Relaxed structures: CuGa2AsSe2

Films of CuGa2AsSe2 with (010) faces were cut to different thicknesses. Each has the bulk's composition, and bare surfaces. Indices refer to the conventional cell of the ordered crystal (Cmc21). The in-plane lattice was held at the bulk's, and all atoms relaxed.

CuGa2AsSe2 (Cmc21), relaxed in PBEsol:
{"group": "Cmc2_1", "cell": {"a": 11.857, "b": 6.84, "c": 6.568}, "sites": [["As", "4a", 0, 0.1417, 0.6478], ["Cu", "4a", 0, 0.1729, 0.0014], ["Ga", "8b", 0.1547, 0.3226, 0.5146], ["Se", "8b", 0.1658, 0.3331, 0.1323]]}

CuGa2AsSe2 (Cmc21), relaxed in r2SCAN:
{"group": "Cmc2_1", "cell": {"a": 11.907, "b": 6.87, "c": 6.597}, "sites": [["As", "4a", 0, 0.1472, 0.6455], ["Cu", "4a", 0, 0.1682, 0.9999], ["Ga", "8b", 0.1552, 0.3238, 0.515], ["Se", "8b", 0.167, 0.3335, 0.1338]]}

The (010) surface of CuGa2AsSe2 (Cmc21), 3.4 Å film, relaxed in HSE06:
12
Lattice="6.6103 0 0 0 11.9786 0 0 0 14.4814" pbc="T T F"
As 1.067 0 6.067
Se 1.04 4.017 6.661
Se 1.04 7.962 6.661
Ga 6.587 1.878 6.983
Ga 6.587 10.101 6.983
Cu 3.133 0 7.162
Cu 6.438 5.989 7.32
Ga 3.282 4.111 7.499
Ga 3.282 7.867 7.499
Se 4.345 1.972 7.821
Se 4.345 10.006 7.821
As 4.372 5.989 8.414

The (010) surface of CuGa2AsSe2 (Cmc21), 3.4 Å film, relaxed in PBEsol:
12
Lattice="6.5676 0 0 0 11.8569 0 0 0 14.4814" pbc="T T F"
As 1.103 0 6.067
Se 1.011 4.007 6.649
Se 1.011 7.849 6.649
Ga 6.542 1.855 6.988
Ga 6.542 10.002 6.988
Cu 3.118 0 7.176
Cu 6.402 5.928 7.306
Ga 3.259 4.073 7.494
Ga 3.259 7.784 7.494
Se 4.295 1.921 7.832
Se 4.295 9.936 7.832
As 4.387 5.928 8.414

The (010) surface of CuGa2AsSe2 (Cmc21), 3.4 Å film, relaxed in r2SCAN:
12
Lattice="6.5972 0 0 0 11.9067 0 0 0 14.4814" pbc="T T F"
As 1.088 0 6.086
Se 1.025 4.01 6.677
Se 1.025 7.897 6.677
Ga 6.574 1.865 6.989
Ga 6.574 10.042 6.989
Cu 3.129 0 7.16
Cu 6.428 5.953 7.321
Ga 3.276 4.088 7.493
Ga 3.276 7.818 7.493
Se 4.323 1.944 7.805
Se 4.323 9.963 7.805
As 4.387 5.953 8.396

The (010) surface of CuGa2AsSe2 (Cmc21), 6.8 Å film, relaxed in HSE06:
24
Lattice="6.6103 0 0 0 11.9786 0 0 0 17.9015" pbc="T T F"
As 0.756 0 6.239
Se 0.904 4.032 6.799
Se 0.904 7.947 6.799
Cu 2.929 0 7.125
As 4.611 5.989 7.321
Ga 3.156 4.148 7.462
Ga 3.156 7.831 7.462
Ga 0.284 1.836 7.678
Ga 0.284 10.143 7.678
Se 4.224 1.964 7.811
Se 4.224 10.015 7.811
Cu 0.255 5.989 8.32
Cu 3.56 5.989 9.582
Se 0.919 1.964 10.09
Se 0.919 10.015 10.09
Ga 3.589 1.836 10.224
Ga 3.589 10.143 10.224
Ga 6.461 4.148 10.44
Ga 6.461 7.831 10.44
As 1.306 5.989 10.58
Cu 6.235 0 10.776
Se 4.209 4.032 11.102
Se 4.209 7.947 11.102
As 4.061 0 11.663

The (010) surface of CuGa2AsSe2 (Cmc21), 6.8 Å film, relaxed in PBEsol:
24
Lattice="6.5676 0 0 0 11.8569 0 0 0 17.9015" pbc="T T F"
As 0.772 0 6.217
Se 0.893 4.027 6.888
Se 0.893 7.83 6.888
Cu 2.876 0 7.185
As 4.637 5.928 7.291
Ga 3.142 4.127 7.633
Ga 3.142 7.73 7.633
Ga 0.284 1.793 7.704
Ga 0.284 10.064 7.704
Se 4.191 1.897 7.795
Se 4.191 9.96 7.795
Cu 0.216 5.928 8.38
Cu 3.499 5.928 9.521
Se 0.907 1.897 10.106
Se 0.907 9.96 10.106
Ga 3.568 1.793 10.198
Ga 3.568 10.064 10.198
Ga 6.426 4.127 10.269
Ga 6.426 7.73 10.269
As 1.353 5.928 10.61
Cu 6.16 0 10.717
Se 4.177 4.027 11.014
Se 4.177 7.83 11.014
As 4.056 0 11.685

The (010) surface of CuGa2AsSe2 (Cmc21), 6.8 Å film, relaxed in r2SCAN:
24
Lattice="6.5972 0 0 0 11.9067 0 0 0 17.9015" pbc="T T F"
As 0.783 0 6.236
Se 0.911 4.027 6.844
Se 0.911 7.88 6.844
Cu 2.912 0 7.162
As 4.621 5.953 7.308
Ga 3.154 4.135 7.555
Ga 3.154 7.772 7.555
Ga 0.281 1.814 7.682
Ga 0.281 10.092 7.682
Se 4.214 1.929 7.806
Se 4.214 9.978 7.806
Cu 0.202 5.953 8.367
Cu 3.5 5.953 9.534
Se 0.915 1.929 10.096
Se 0.915 9.978 10.096
Ga 3.58 1.814 10.22
Ga 3.58 10.092 10.22
Ga 6.453 4.135 10.347
Ga 6.453 7.772 10.347
As 1.322 5.953 10.593
Cu 6.211 0 10.739
Se 4.209 4.027 11.057
Se 4.209 7.88 11.057
As 4.082 0 11.666

The (010) surface of CuGa2AsSe2 (Cmc21), 10.3 Å film, relaxed in HSE06:
36
Lattice="6.6103 0 0 0 11.9786 0 0 0 21.3217" pbc="T T F"
As 0.774 0 6.333
Se 0.888 3.927 6.501
Se 0.888 8.051 6.501
Cu 2.957 0 7.203
Ga 3.085 4.152 7.265
Ga 3.085 7.827 7.265
Ga 0.25 1.882 7.686
Cu 0.232 5.989 7.696
As 4.457 5.989 7.716
Ga 0.25 10.096 7.686
Se 4.213 2.023 7.819
Se 4.213 9.955 7.819
As 1.014 5.989 9.945
Cu 3.402 5.989 9.927
Se 0.943 1.995 10.105
Se 0.943 9.983 10.105
Ga 3.468 1.863 10.185
Ga 3.468 10.116 10.185
Ga 0.163 4.127 11.137
Ga 0.163 7.852 11.137
Se 4.249 3.994 11.217
Se 4.249 7.985 11.217
Cu 0.097 0 11.394
As 4.319 0 11.376
Se 0.908 3.966 13.503
Se 0.908 8.013 13.503
As 1.152 0 13.606
Cu 3.537 0 13.626
Ga 3.555 4.107 13.635
Ga 3.555 7.872 13.635
Ga 6.39 1.837 14.057
Cu 6.262 5.989 14.119
Ga 6.39 10.141 14.057
Se 4.193 2.062 14.82
Se 4.193 9.917 14.82
As 4.079 5.989 14.989

The (010) surface of CuGa2AsSe2 (Cmc21), 10.3 Å film, relaxed in PBEsol:
36
Lattice="6.5676 0 0 0 11.8569 0 0 0 21.3217" pbc="T T F"
As 0.798 0 6.36
Se 0.87 3.907 6.536
Se 0.87 7.949 6.536
Cu 2.913 0 7.299
Ga 3.062 4.125 7.349
Ga 3.062 7.731 7.349
Ga 0.238 1.859 7.732
Cu 0.274 5.928 7.693
Ga 0.238 9.998 7.732
Se 4.174 1.961 7.824
As 4.499 5.928 7.773
Se 4.174 9.896 7.824
As 1.028 5.928 9.904
Cu 3.379 5.928 9.899
Se 0.915 1.936 10.146
Se 0.915 9.921 10.146
Ga 3.437 1.834 10.19
Ga 3.437 10.022 10.19
Ga 0.153 4.094 11.132
Ga 0.153 7.763 11.132
Se 4.199 3.993 11.176
Se 4.199 7.864 11.176
Cu 0.095 0 11.423
As 4.312 0 11.418
As 1.215 0 13.549
Se 0.89 3.967 13.497
Se 0.89 7.89 13.497
Cu 3.558 0 13.629
Ga 3.522 4.07 13.59
Ga 3.522 7.787 13.59
Ga 6.346 1.803 13.973
Cu 6.197 5.928 14.023
Ga 6.346 10.054 13.973
Se 4.153 2.021 14.785
Se 4.153 9.836 14.785
As 4.082 5.928 14.961

The (010) surface of CuGa2AsSe2 (Cmc21), 10.3 Å film, relaxed in r2SCAN:
36
Lattice="6.5972 0 0 0 11.9067 0 0 0 21.3217" pbc="T T F"
As 0.803 0 6.356
Se 0.882 3.923 6.531
Se 0.882 7.983 6.531
Cu 2.943 0 7.253
Ga 3.084 4.129 7.291
Ga 3.084 7.777 7.291
Ga 0.241 1.87 7.702
Cu 0.231 5.953 7.722
As 4.474 5.953 7.734
Ga 0.241 10.037 7.702
Se 4.201 1.989 7.817
Se 4.201 9.918 7.817
As 1.024 5.953 9.935
Cu 3.385 5.953 9.892
Se 0.932 1.962 10.125
Se 0.932 9.945 10.125
Ga 3.457 1.848 10.188
Ga 3.457 10.058 10.188
Ga 0.158 4.105 11.134
Ga 0.158 7.802 11.134
Se 4.231 3.991 11.196
Se 4.231 7.915 11.196
Cu 0.087 0 11.43
As 4.322 0 11.387
Se 0.902 3.965 13.505
Se 0.902 7.942 13.505
As 1.175 0 13.588
Cu 3.529 0 13.599
Ga 3.54 4.083 13.62
Ga 3.54 7.823 13.62
Ga 6.383 1.824 14.031
Ga 6.383 10.083 14.031
Cu 6.242 5.953 14.069
Se 4.181 2.03 14.791
Se 4.181 9.877 14.791
As 4.102 5.953 14.965
